Relaxed structures: Ta2VO6

In Ta2VO6, one V atom in 4 was replaced by Li, Ni or Ru. All runs used one cell of 36 atoms, in which the atoms and the lattice relaxed.

Ta2VO6 (P42/mnm), spin-polarized, not the ground state, relaxed in HSE12:
{"group": "P4_2/mnm", "cell": {"a": 4.766, "c": 9.149}, "sites": [["O", "4f", 0.1853, 0.8147, 0.5], ["O", "8j", 0.2052, 0.7948, 0.1782], ["Ta", "4e", 0, 0, 0.3308], ["V", "2a", 0, 0, 0]]}

Li substituting for V in Ta2VO6 (P42/mnm), 1 in 4, spin-polarized, not the ground state, relaxed in r2SCAN:
{"group": "Immm", "cell": {"a": 6.705, "b": 6.719, "c": 18.244}, "sites": [["Li", "2a", 0, 0, 0], ["O", "4g", 0, 0.3125, 0], ["O", "4h", 0, 0.3097, 0.5], ["O", "8l", 0, 0.2968, 0.3364], ["O", "8l", 0, 0.2982, 0.1639], ["O", "8m", 0.1912, 0, 0.2505], ["O", "8m", 0.2019, 0, 0.4131], ["O", "8m", 0.2064, 0, 0.09], ["Ta", "4i", 0, 0, 0.1617], ["Ta", "4i", 0, 0, 0.3327], ["Ta", "4j", 0, 0.5, 0.0825], ["Ta", "4j", 0, 0.5, 0.4152], ["V", "2c", 0, 0, 0.5], ["V", "4j", 0, 0.5, 0.2499]]}

Li substituting for V in Ta2VO6 (P42/mnm), 1 in 4, spin-polarized, not the ground state, relaxed in PBEsol:
{"group": "Immm", "cell": {"a": 6.698, "b": 6.715, "c": 18.044}, "sites": [["Li", "2a", 0, 0, 0], ["O", "4g", 0, 0.3115, 0], ["O", "4h", 0, 0.3067, 0.5], ["O", "8l", 0, 0.2969, 0.3346], ["O", "8l", 0, 0.2992, 0.166], ["O", "8m", 0.1946, 0, 0.251], ["O", "8m", 0.2014, 0, 0.415], ["O", "8m", 0.2062, 0, 0.0897], ["Ta", "4i", 0, 0, 0.1623], ["Ta", "4i", 0, 0, 0.3334], ["Ta", "4j", 0, 0.5, 0.0829], ["Ta", "4j", 0, 0.5, 0.4147], ["V", "2c", 0, 0, 0.5], ["V", "4j", 0, 0.5, 0.2504]]}

Li substituting for V in Ta2VO6 (P42/mnm), 1 in 4, spin-polarized, not the ground state, relaxed in r2SCAN+rVV10:
{"group": "Immm", "cell": {"a": 6.686, "b": 6.698, "c": 18.213}, "sites": [["Li", "2a", 0, 0, 0], ["O", "4g", 0, 0.3115, 0], ["O", "4h", 0, 0.3088, 0.5], ["O", "8l", 0, 0.297, 0.3362], ["O", "8l", 0, 0.2984, 0.1642], ["O", "8m", 0.1919, 0, 0.2503], ["O", "8m", 0.2018, 0, 0.4132], ["O", "8m", 0.206, 0, 0.0893], ["Ta", "4i", 0, 0, 0.1616], ["Ta", "4i", 0, 0, 0.3326], ["Ta", "4j", 0, 0.5, 0.0825], ["Ta", "4j", 0, 0.5, 0.4153], ["V", "2c", 0, 0, 0.5], ["V", "4j", 0, 0.5, 0.2499]]}

Li substituting for V in Ta2VO6 (P42/mnm), 1 in 4, spin-polarized, not the ground state, relaxed in HSE12:
{"group": "Immm", "cell": {"a": 6.681, "b": 6.699, "c": 18.302}, "sites": [["Li", "2a", 0, 0, 0], ["O", "4g", 0, 0.3139, 0], ["O", "4h", 0, 0.3141, 0.5], ["O", "8l", 0, 0.298, 0.3364], ["O", "8l", 0, 0.2988, 0.1636], ["O", "8m", 0.1906, 0, 0.2502], ["O", "8m", 0.204, 0, 0.4104], ["O", "8m", 0.2066, 0, 0.0909], ["Ta", "4i", 0, 0, 0.1622], ["Ta", "4i", 0, 0, 0.3332], ["Ta", "4j", 0, 0.5, 0.0823], ["Ta", "4j", 0, 0.5, 0.4158], ["V", "2c", 0, 0, 0.5], ["V", "4j", 0, 0.5, 0.2495]]}

Li substituting for V in Ta2VO6 (P42/mnm), 1 in 4, spin-polarized, not the ground state, relaxed in HSE06:
{"group": "Immm", "cell": {"a": 6.696, "b": 6.715, "c": 18.295}, "sites": [["Li", "2a", 0, 0, 0], ["O", "4g", 0, 0.3138, 0], ["O", "4h", 0, 0.3138, 0.5], ["O", "8l", 0, 0.2979, 0.3363], ["O", "8l", 0, 0.2988, 0.1638], ["O", "8m", 0.1908, 0, 0.2503], ["O", "8m", 0.2039, 0, 0.4108], ["O", "8m", 0.2066, 0, 0.0909], ["Ta", "4i", 0, 0, 0.1623], ["Ta", "4i", 0, 0, 0.3334], ["Ta", "4j", 0, 0.5, 0.0823], ["Ta", "4j", 0, 0.5, 0.4157], ["V", "2c", 0, 0, 0.5], ["V", "4j", 0, 0.5, 0.2495]]}

Ni substituting for V in Ta2VO6 (P42/mnm), 1 in 4, spin-polarized, not the ground state, relaxed in r2SCAN:
{"group": "Immm", "cell": {"a": 6.733, "b": 6.737, "c": 18.198}, "sites": [["Ni", "2a", 0, 0, 0], ["O", "4g", 0, 0.31, 0], ["O", "4h", 0, 0.3108, 0.5], ["O", "8l", 0, 0.2959, 0.3375], ["O", "8l", 0, 0.2961, 0.1628], ["O", "8m", 0.1888, 0, 0.2495], ["O", "8m", 0.2032, 0, 0.0867], ["O", "8m", 0.2041, 0, 0.4124], ["Ta", "4i", 0, 0, 0.1643], ["Ta", "4i", 0, 0, 0.3343], ["Ta", "4j", 0, 0.5, 0.0844], ["Ta", "4j", 0, 0.5, 0.4154], ["V", "2c", 0, 0, 0.5], ["V", "4j", 0, 0.5, 0.2501]]}

Ni substituting for V in Ta2VO6 (P42/mnm), 1 in 4, spin-polarized, not the ground state, relaxed in PBEsol:
{"group": "Immm", "cell": {"a": 6.717, "b": 6.725, "c": 17.968}, "sites": [["Ni", "2a", 0, 0, 0], ["O", "4e", 0.1938, 0.5, 0.5], ["O", "4f", 0.1936, 0.5, 0], ["O", "8l", 0, 0.1935, 0.2502], ["O", "8l", 0, 0.2025, 0.4149], ["O", "8l", 0, 0.2063, 0.0878], ["O", "8m", 0.2019, 0.5, 0.3345], ["O", "8m", 0.2036, 0.5, 0.1654], ["Ta", "4i", 0, 0, 0.1628], ["Ta", "4i", 0, 0, 0.3341], ["Ta", "4j", 0, 0.5, 0.0851], ["Ta", "4j", 0, 0.5, 0.4165], ["V", "2c", 0, 0, 0.5], ["V", "4j", 0, 0.5, 0.2498]]}

Ni substituting for V in Ta2VO6 (P42/mnm), 1 in 4, spin-polarized, not the ground state, relaxed in r2SCAN+rVV10:
{"group": "Immm", "cell": {"a": 6.713, "b": 6.716, "c": 18.17}, "sites": [["Ni", "2a", 0, 0, 0], ["O", "4g", 0, 0.3092, 0], ["O", "4h", 0, 0.3101, 0.5], ["O", "8l", 0, 0.2961, 0.3372], ["O", "8l", 0, 0.2963, 0.163], ["O", "8m", 0.1895, 0, 0.2495], ["O", "8m", 0.2031, 0, 0.0865], ["O", "8m", 0.2039, 0, 0.4127], ["Ta", "4i", 0, 0, 0.1644], ["Ta", "4i", 0, 0, 0.3343], ["Ta", "4j", 0, 0.5, 0.0843], ["Ta", "4j", 0, 0.5, 0.4155], ["V", "2c", 0, 0, 0.5], ["V", "4j", 0, 0.5, 0.2501]]}

Ni substituting for V in Ta2VO6 (P42/mnm), 1 in 4, spin-polarized, not the ground state, relaxed in HSE12:
{"group": "Immm", "cell": {"a": 6.724, "b": 6.725, "c": 18.274}, "sites": [["Ni", "2a", 0, 0, 0], ["O", "4g", 0, 0.3124, 0], ["O", "4h", 0, 0.3141, 0.5], ["O", "8l", 0, 0.2949, 0.1609], ["O", "8l", 0, 0.2951, 0.3391], ["O", "8m", 0.1854, 0, 0.2494], ["O", "8m", 0.2036, 0, 0.0874], ["O", "8m", 0.2051, 0, 0.4107], ["Ta", "4i", 0, 0, 0.1645], ["Ta", "4i", 0, 0, 0.3341], ["Ta", "4j", 0, 0.5, 0.0843], ["Ta", "4j", 0, 0.5, 0.4157], ["V", "2c", 0, 0, 0.5], ["V", "4j", 0, 0.5, 0.25]]}

Ni substituting for V in Ta2VO6 (P42/mnm), 1 in 4, spin-polarized, not the ground state, relaxed in HSE06:
{"group": "Immm", "cell": {"a": 6.738, "b": 6.74, "c": 18.253}, "sites": [["Ni", "2a", 0, 0, 0], ["O", "4g", 0, 0.3122, 0], ["O", "4h", 0, 0.3136, 0.5], ["O", "8l", 0, 0.2951, 0.1613], ["O", "8l", 0, 0.2952, 0.3388], ["O", "8m", 0.186, 0, 0.2495], ["O", "8m", 0.2036, 0, 0.0874], ["O", "8m", 0.205, 0, 0.4111], ["Ta", "4i", 0, 0, 0.1645], ["Ta", "4i", 0, 0, 0.3343], ["Ta", "4j", 0, 0.5, 0.0844], ["Ta", "4j", 0, 0.5, 0.4155], ["V", "2c", 0, 0, 0.5], ["V", "4j", 0, 0.5, 0.25]]}

Ru substituting for V in Ta2VO6 (P42/mnm), 1 in 4, spin-polarized, not the ground state, relaxed in r2SCAN:
{"group": "Immm", "cell": {"a": 6.761, "b": 6.796, "c": 18.07}, "sites": [["O", "4e", 0.1889, 0.5, 0.5], ["O", "4f", 0.1893, 0.5, 0], ["O", "8l", 0, 0.1877, 0.2488], ["O", "8l", 0, 0.2049, 0.412], ["O", "8l", 0, 0.208, 0.0861], ["O", "8m", 0.2041, 0.5, 0.163], ["O", "8m", 0.2053, 0.5, 0.3373], ["Ru", "2a", 0, 0, 0], ["Ta", "4i", 0, 0, 0.1624], ["Ta", "4i", 0, 0, 0.3339], ["Ta", "4j", 0, 0.5, 0.0849], ["Ta", "4j", 0, 0.5, 0.4145], ["V", "2c", 0, 0, 0.5], ["V", "4j", 0, 0.5, 0.2501]]}

Ru substituting for V in Ta2VO6 (P42/mnm), 1 in 4, spin-polarized, not the ground state, relaxed in PBEsol:
{"group": "Immm", "cell": {"a": 6.752, "b": 6.79, "c": 17.765}, "sites": [["O", "4e", 0.1955, 0.5, 0.5], ["O", "4f", 0.1941, 0.5, 0], ["O", "8l", 0, 0.1922, 0.2487], ["O", "8l", 0, 0.2035, 0.4142], ["O", "8l", 0, 0.2092, 0.084], ["O", "8m", 0.2032, 0.5, 0.1655], ["O", "8m", 0.205, 0.5, 0.3345], ["Ru", "2a", 0, 0, 0], ["Ta", "4i", 0, 0, 0.1607], ["Ta", "4i", 0, 0, 0.3335], ["Ta", "4j", 0, 0.5, 0.0856], ["Ta", "4j", 0, 0.5, 0.4155], ["V", "2c", 0, 0, 0.5], ["V", "4j", 0, 0.5, 0.2511]]}

Ru substituting for V in Ta2VO6 (P42/mnm), 1 in 4, spin-polarized, not the ground state, relaxed in r2SCAN+rVV10:
{"group": "Immm", "cell": {"a": 6.741, "b": 6.776, "c": 18.04}, "sites": [["O", "4e", 0.1895, 0.5, 0.5], ["O", "4f", 0.19, 0.5, 0], ["O", "8l", 0, 0.1885, 0.2488], ["O", "8l", 0, 0.2047, 0.4122], ["O", "8l", 0, 0.2079, 0.0859], ["O", "8m", 0.204, 0.5, 0.1633], ["O", "8m", 0.2052, 0.5, 0.337], ["Ru", "2a", 0, 0, 0], ["Ta", "4i", 0, 0, 0.1625], ["Ta", "4i", 0, 0, 0.3339], ["Ta", "4j", 0, 0.5, 0.0848], ["Ta", "4j", 0, 0.5, 0.4146], ["V", "2c", 0, 0, 0.5], ["V", "4j", 0, 0.5, 0.2502]]}

Ru substituting for V in Ta2VO6 (P42/mnm), 1 in 4, spin-polarized, not the ground state, relaxed in HSE12:
{"group": "Immm", "cell": {"a": 6.744, "b": 6.778, "c": 18.164}, "sites": [["O", "4e", 0.1862, 0.5, 0.5], ["O", "4f", 0.1861, 0.5, 0], ["O", "8l", 0, 0.1845, 0.2487], ["O", "8l", 0, 0.2058, 0.4102], ["O", "8l", 0, 0.2076, 0.0872], ["O", "8m", 0.205, 0.5, 0.1612], ["O", "8m", 0.2059, 0.5, 0.3391], ["Ru", "2a", 0, 0, 0], ["Ta", "4i", 0, 0, 0.1628], ["Ta", "4i", 0, 0, 0.3337], ["Ta", "4j", 0, 0.5, 0.0845], ["Ta", "4j", 0, 0.5, 0.4148], ["V", "2c", 0, 0, 0.5], ["V", "4j", 0, 0.5, 0.2499]]}

Ru substituting for V in Ta2VO6 (P42/mnm), 1 in 4, spin-polarized, not the ground state, relaxed in HSE06:
{"group": "Immm", "cell": {"a": 6.76, "b": 6.795, "c": 18.126}, "sites": [["O", "4e", 0.1869, 0.5, 0.5], ["O", "4f", 0.1867, 0.5, 0], ["O", "8l", 0, 0.185, 0.2486], ["O", "8l", 0, 0.2057, 0.4106], ["O", "8l", 0, 0.2078, 0.0867], ["O", "8m", 0.2049, 0.5, 0.1616], ["O", "8m", 0.2059, 0.5, 0.3387], ["Ru", "2a", 0, 0, 0], ["Ta", "4i", 0, 0, 0.1625], ["Ta", "4i", 0, 0, 0.3338], ["Ta", "4j", 0, 0.5, 0.0846], ["Ta", "4j", 0, 0.5, 0.4146], ["V", "2c", 0, 0, 0.5], ["V", "4j", 0, 0.5, 0.2499]]}
